Relaxed structures: CsCu3S2

A uniaxial stress strained CsCu3S2 along [1-100]. Positive strain is tensile. Indices refer to the conventional cell of the ordered crystal (P-3m1). The atoms and the rest of the lattice relaxed, so that the only stress is the imposed one.

CsCu3S2 (P-3m1), -1.5% uniaxial strain along [1-100], relaxed in PBE (VASP):
{"group": "C2/m", "cell": {"a": 9.237, "b": 5.446, "c": 6.789, "beta": 90.69}, "sites": [["Cs", "2c", 0, 0, 0.5], ["Cu", "2b", 0, 0.5, 0], ["Cu", "4e", 0.25, 0.25, 0], ["S", "4i", 0.1666, 0.5, 0.7755]]}

CsCu3S2 (P-3m1), -3% uniaxial strain along [1-100], relaxed in PBE (VASP):
{"group": "C2/m", "cell": {"a": 9.097, "b": 5.487, "c": 6.821, "beta": 91.48}, "sites": [["Cs", "2c", 0, 0, 0.5], ["Cu", "2b", 0, 0.5, 0], ["Cu", "4e", 0.25, 0.25, 0], ["S", "4i", 0.1664, 0.5, 0.7756]]}

CsCu3S2 (P-3m1), -4.5% uniaxial strain along [1-100], relaxed in PBE (VASP) (doubtful):
{"group": "C2/m", "cell": {"a": 8.958, "b": 5.533, "c": 6.846, "beta": 92.34}, "sites": [["Cs", "2c", 0, 0, 0.5], ["Cu", "2b", 0, 0.5, 0], ["Cu", "4e", 0.25, 0.25, 0], ["S", "4i", 0.1661, 0.5, 0.7756]]}

CsCu3S2 (P-3m1), -4.5% uniaxial strain along [1-100], other dimensions held, relaxed in PBE (VASP):
{"group": "C2/m", "cell": {"a": 8.955, "b": 5.414, "c": 6.753, "beta": 90.0}, "sites": [["Cs", "2c", 0, 0, 0.5], ["Cu", "2b", 0, 0.5, 0], ["Cu", "4e", 0.25, 0.25, 0], ["S", "4i", 0.1698, 0.5, 0.7705]]}
